Relaxed structures: TaC

Hydrostatic pressure was applied to TaC. The atoms and the lattice relaxed at each pressure.

TaC (Fm-3m), at 4 GPa, relaxed in LDA (GPAW):
{"group": "Fm-3m", "cell": {"a": 4.395}, "sites": [["C", "4b", 0, 0, 0.5], ["Ta", "4a", 0, 0, 0]]}

TaC (Fm-3m), at 4 GPa, relaxed in r2SCAN (our DFT code):
{"group": "Fm-3m", "cell": {"a": 4.445}, "sites": [["C", "4b", 0, 0, 0.5], ["Ta", "4a", 0, 0, 0]]}

TaC (Fm-3m), at 8 GPa, relaxed in LDA (GPAW):
{"group": "Fm-3m", "cell": {"a": 4.38}, "sites": [["C", "4b", 0, 0, 0.5], ["Ta", "4a", 0, 0, 0]]}

TaC (Fm-3m), at 8 GPa, relaxed in r2SCAN (our DFT code):
{"group": "Fm-3m", "cell": {"a": 4.429}, "sites": [["C", "4b", 0, 0, 0.5], ["Ta", "4a", 0, 0, 0]]}

TaC (Fm-3m), at 12 GPa, relaxed in PBEsol (our DFT code):
{"group": "Fm-3m", "cell": {"a": 4.392}, "sites": [["C", "4b", 0, 0, 0.5], ["Ta", "4a", 0, 0, 0]]}

TaC (Fm-3m), at 12 GPa, relaxed in LDA (GPAW):
{"group": "Fm-3m", "cell": {"a": 4.365}, "sites": [["C", "4b", 0, 0, 0.5], ["Ta", "4a", 0, 0, 0]]}

TaC (Fm-3m), at 12 GPa, relaxed in r2SCAN (our DFT code):
{"group": "Fm-3m", "cell": {"a": 4.413}, "sites": [["C", "4b", 0, 0, 0.5], ["Ta", "4a", 0, 0, 0]]}

TaC (Fm-3m), at 16 GPa, relaxed in PBEsol (our DFT code):
{"group": "Fm-3m", "cell": {"a": 4.378}, "sites": [["C", "4b", 0, 0, 0.5], ["Ta", "4a", 0, 0, 0]]}

TaC (Fm-3m), at 16 GPa, relaxed in LDA (GPAW):
{"group": "Fm-3m", "cell": {"a": 4.351}, "sites": [["C", "4b", 0, 0, 0.5], ["Ta", "4a", 0, 0, 0]]}

TaC (Fm-3m), at 16 GPa, relaxed in r2SCAN (our DFT code):
{"group": "Fm-3m", "cell": {"a": 4.398}, "sites": [["C", "4b", 0, 0, 0.5], ["Ta", "4a", 0, 0, 0]]}
